Relaxed structures: MgZrSc5Sn

In MgZrSc5Sn, every Mg atom was replaced by Al or In. Each began in the structure of MgZrSc5Sn, and the atoms and the lattice relaxed within its symmetry.

AlZrSc5Sn (Amm2), relaxed in PBEsol:
{"group": "Amm2", "cell": {"a": 5.057, "b": 6.227, "c": 10.839}, "sites": [["Al", "2a", 0, 0, 0.001], ["Sc", "2b", 0.5, 0, 0.8394], ["Sc", "4d", 0, 0.2444, 0.2522], ["Sc", "4e", 0.5, 0.2489, 0.0794], ["Sn", "2b", 0.5, 0, 0.3314], ["Zr", "2a", 0, 0, 0.4983]]}

AlZrSc5Sn (Amm2), relaxed in HSE06:
{"group": "Amm2", "cell": {"a": 5.099, "b": 6.34, "c": 11.025}, "sites": [["Al", "2a", 0, 0, 0.0003], ["Sc", "2b", 0.5, 0, 0.8381], ["Sc", "4d", 0, 0.2446, 0.2534], ["Sc", "4e", 0.5, 0.2484, 0.5784], ["Sn", "2b", 0.5, 0, 0.3317], ["Zr", "2a", 0, 0, 0.4996]]}

InZrSc5Sn (Amm2), relaxed in PBEsol:
{"group": "Amm2", "cell": {"a": 5.096, "b": 6.339, "c": 10.882}, "sites": [["In", "2a", 0, 0, 0.9988], ["Sc", "2b", 0.5, 0, 0.1644], ["Sc", "4d", 0, 0.2443, 0.7466], ["Sc", "4e", 0.5, 0.2462, 0.421], ["Sn", "2b", 0.5, 0, 0.669], ["Zr", "2a", 0, 0, 0.4992]]}

InZrSc5Sn (Amm2), relaxed in HSE06:
{"group": "Amm2", "cell": {"a": 5.145, "b": 6.466, "c": 11.044}, "sites": [["In", "2a", 0, 0, 0.9994], ["Sc", "2b", 0.5, 0, 0.1662], ["Sc", "4d", 0, 0.2444, 0.7458], ["Sc", "4e", 0.5, 0.2426, 0.4222], ["Sn", "2b", 0.5, 0, 0.6684], ["Zr", "2a", 0, 0, 0.4968]]}

AlZrSc5Sn (Amm2), held on the lattice of MgZrSc5Sn, relaxed in r2SCAN:
{"group": "Amm2", "cell": {"a": 5.196, "b": 6.431, "c": 11.105}, "sites": [["Al", "2a", 0, 0, 0.9996], ["Sc", "2b", 0.5, 0, 0.1618], ["Sc", "4d", 0, 0.2438, 0.7466], ["Sc", "4e", 0.5, 0.2498, 0.4217], ["Sn", "2b", 0.5, 0, 0.6684], ["Zr", "2a", 0, 0, 0.5003]]}

AlZrSc5Sn (Amm2), held on the lattice of MgZrSc5Sn, relaxed in PBEsol:
{"group": "Amm2", "cell": {"a": 5.125, "b": 6.347, "c": 10.969}, "sites": [["Al", "2a", 0, 0, 0.9992], ["Sc", "2b", 0.5, 0, 0.1615], ["Sc", "4d", 0, 0.2442, 0.7472], ["Sc", "4e", 0.5, 0.2497, 0.9211], ["Sn", "2b", 0.5, 0, 0.6684], ["Zr", "2a", 0, 0, 0.5009]]}

AlZrSc5Sn (Amm2), held on the lattice of MgZrSc5Sn, relaxed in HSE06:
{"group": "Amm2", "cell": {"a": 5.204, "b": 6.456, "c": 11.128}, "sites": [["Al", "2a", 0, 0, 0.9997], ["Sc", "2b", 0.5, 0, 0.8372], ["Sc", "4d", 0, 0.2448, 0.2541], ["Sc", "4e", 0.5, 0.2472, 0.5777], ["Sn", "2b", 0.5, 0, 0.3322], ["Zr", "2a", 0, 0, 0.5007]]}
